Relaxed structures: TaMoS2Te2

Sheets with different numbers of (001) layers were taken from layered TaMoS2Te2, stacked as in the bulk. Indices refer to the conventional cell of the ordered crystal (Pm). Each sheet stands free in vacuum, and its atoms and in-plane lattice relaxed.

A sheet of TaMoS2Te2 (Pm), 1 layer, relaxed in r2SCAN+rVV10:
6
Lattice="3.4477 0 0 0 5.9776 0 0 0 16.424" pbc="T T F"
S 0 4.979 6.543
S 1.724 1.955 6.575
Ta 1.724 3.993 7.928
Mo 0 0.967 7.992
Te 1.724 1.959 9.85
Te 0 4.983 9.893

A sheet of TaMoS2Te2 (Pm), 1 layer, relaxed in rVV10:
6
Lattice="3.4938 0 0 0 6.0599 0 0 0 16.424" pbc="T T F"
S 0 5.048 6.52
S 1.747 1.982 6.552
Ta 1.747 4.042 7.918
Mo 0 0.985 7.987
Te 1.747 1.989 9.883
Te 0 5.05 9.919

A sheet of TaMoS2Te2 (Pm), 2 layers, relaxed in r2SCAN+rVV10:
12
Lattice="3.4291 0 0 0 5.9359 0 0 0 23.6574" pbc="T T F"
S 0 4.94 6.532
S 1.715 1.941 6.563
Ta 1.715 3.963 7.931
Mo 0 0.963 7.984
Te 1.715 1.937 9.862
Te 0 4.956 9.898
Te 1.715 3.936 13.237
S 0 1.024 13.797
Mo 1.715 2.012 15.196
Ta 0 4.961 15.204
S 1.715 3.979 16.603
Te 0 1.051 17.127

A sheet of TaMoS2Te2 (Pm), 2 layers, relaxed in rVV10:
12
Lattice="3.4718 0 0 0 6.0139 0 0 0 23.6574" pbc="T T F"
S 1.736 1.963 6.532
S 0 5.004 6.505
Ta 1.736 4.002 7.918
Mo 0 0.981 7.974
Te 1.736 1.961 9.896
Te 0 5.02 9.918
Te 1.736 3.989 13.206
S 0 1.038 13.779
Mo 1.736 2.038 15.196
Ta 0 5.035 15.212
S 1.736 4.034 16.626
Te 0 1.066 17.173

A sheet of TaMoS2Te2 (Pm), 3 layers, relaxed in r2SCAN+rVV10:
18
Lattice="3.4345 0 0 0 5.9452 0 0 0 30.01" pbc="T T F"
S 0 4.944 6.546
S 1.717 1.941 6.577
Ta 1.717 3.966 7.943
Mo 0 0.961 7.995
Te 1.717 1.936 9.872
Te 0 4.96 9.908
Te 1.717 3.938 13.244
S 0 1.016 13.801
Mo 1.717 2.011 15.199
Ta 0 4.96 15.213
S 1.717 3.982 16.612
Te 0 1.059 17.121
S 1.717 1.953 20.141
S 0 4.97 20.098
Ta 1.717 3.988 21.5
Mo 0 0.976 21.566
Te 1.717 1.967 23.426
Te 0 4.971 23.467

A sheet of TaMoS2Te2 (Pm), 3 layers, relaxed in rVV10:
18
Lattice="3.479 0 0 0 6.0247 0 0 0 30.01" pbc="T T F"
S 1.74 1.963 6.545
S 0 5.009 6.518
Ta 1.74 4.005 7.928
Mo 0 0.979 7.983
Te 1.74 1.96 9.904
Te 0 5.025 9.925
Te 1.74 3.988 13.204
S 0 1.026 13.772
Mo 1.74 2.033 15.188
Ta 0 5.032 15.211
S 1.74 4.034 16.626
Te 0 1.073 17.153
S 1.74 1.982 20.131
S 0 5.041 20.085
Ta 1.74 4.042 21.503
Mo 0 0.997 21.576
Te 1.74 2.001 23.472
Te 0 5.04 23.507
